Cu3Mn (Pmmm)

This crystal was built from Cu3Zn (Pmmm; itself made from Cu by substitution) by replacing Zn by Mn.

The geometry is from PBEsol (GPAW, 550 eV cutoff) under symmetry constraints. Single-point runs followed with r2SCAN (VASP). Values from the machine-learned potential MACE-MPA-0 follow a separate relaxation.

Computing times, on virtual CPUs of a shared server
Method | k-points | One run
PBEsol (GPAW) | 14×10×7 | 3 min on 4 CPUs
r2SCAN (VASP) | 14×10×7 | not given
MACE-MPA-0 | n/a | under 1 s on 1 CPU
One run is the wall time to compute the 4-atom cell from scratch, at fixed geometry with those k-points, plus any analysis of its bands, orbitals and charges, which differs between methods.

The density of states is a broadened average over interpolated bands, and can be 20% or more from the value at the Fermi level itself. The formation energy's elemental references include antiferromagnetic fcc Mn. The Fermi velocity is from interpolated bands, which at times puts it 10 to 20% too low. Bulk Cu3Mn was computed with parallel spins. At its relaxed geometry under PBEsol, the lower of two antiparallel starts ends about 20 meV per magnetic atom lower, so the moment, gap and stability given are not the ground state's.

Property | PBEsol | MACE-MPA-0 | r2SCAN
Formation energy (eV/atom) | 0.144 | 0.073 | n/a
Spin moment per atom (μB) | 0.90 | n/a | 1.01
Volume per atom (Å³) | 11.93 | 12.61 | n/a
Bulk modulus (GPa) | n/a | 126 | n/a
Density of states at E_F (states/eV per atom) | 0.56 | n/a | 0.41
Mean Fermi velocity (10⁵ m/s) | 4.6 | n/a | 6.2

It has no band gap in PBEsol, and the states at the Fermi level are mainly Mn d and Cu d.

At 0 K, MACE-MPA-0 finds no imaginary vibration in a supercell of 64 atoms. In PBEsol it is unstable against its elements.

The crystal is orthorhombic (Pmmm). Its primitive cell in POSCAR format:
Cu3Mn
1.0
2.6016 0 0
0 3.5146 0
0 0 5.2202
Cu Mn
3 1
Direct
0 0 0.7442
0 0 0.2558
0.5 0.5 0.5
0.5 0.5 0